Computed properties of Ti4Pd2Si3Ge (Amm2)

This crystal was derived from Ti2PdSi2 (P4/mbm) by replacing 25% of the Si by Ge in an ordered pattern.

We optimised the atoms and lattice with plane-wave r2SCAN, keeping the symmetry. For comparison we relaxed it with PBEsol and the machine-learned potential PET-OMAD-S.

Computing times, on virtual CPUs of a shared AMD EPYC server
Method | k-points | One run
r2SCAN | 5×5×8 | 81 s on 1 CPU
PBEsol | 5×5×8 | 61 s on 1 CPU
r2SCAN+SOC | 5×5×8 | 2 min on 2 CPUs
PET-OMAD-S | n/a | under 1 s on 1 CPU
One run is the wall time to compute the 10-atom cell from scratch, at fixed geometry with those k-points, plus any analysis of its bands, orbitals and charges, which differs between methods.

The density of states is a broadened average over interpolated bands, and can be 20% or more from the value at the Fermi level itself.

data_Ti4Pd2Si3Ge
_symmetry_space_group_name_H-M 'Amm2'
_symmetry_Int_Tables_number 38
_cell_length_a 3.78
_cell_length_b 8.909
_cell_length_c 8.885
_cell_angle_alpha 90
_cell_angle_beta 90
_cell_angle_gamma 90
loop_
_atom_site_label
_atom_site_fract_x
_atom_site_fract_y
_atom_site_fract_z
Ge1 0.5 0 0.8676
Si1 0.5 0 0.1344
Si2 0.5 0.1308 0.4997
Ti1 0 0 0.6657
Ti2 0 0 0.3315
Ti3 0 0.1717 0.0025
Pd1 0.5 0.245 0.2481

Formation energy (eV/atom): r2SCAN gives −0.769, PBEsol gives −0.822, PET-OMAD-S gives −0.829
Volume per atom (Å³): r2SCAN gives 14.96, PBEsol gives 14.71, PET-OMAD-S gives 14.71
Bulk modulus (GPa): r2SCAN gives 163, PBEsol gives 165, PET-OMAD-S gives 149
Density of states within 0.4 eV of E_F (states/eV per atom): r2SCAN gives 0.55, PBEsol gives 0.60
Shear modulus (GPa): r2SCAN gives 97, PBEsol gives 98, PET-OMAD-S gives 86
Debye temperature from elasticity (K): r2SCAN gives 529, PBEsol gives 531, PET-OMAD-S gives 498

It has no band gap in r2SCAN, and the states at the Fermi level are mainly Ti d.

At 0 K, PBEsol finds no imaginary vibration at the zone centre.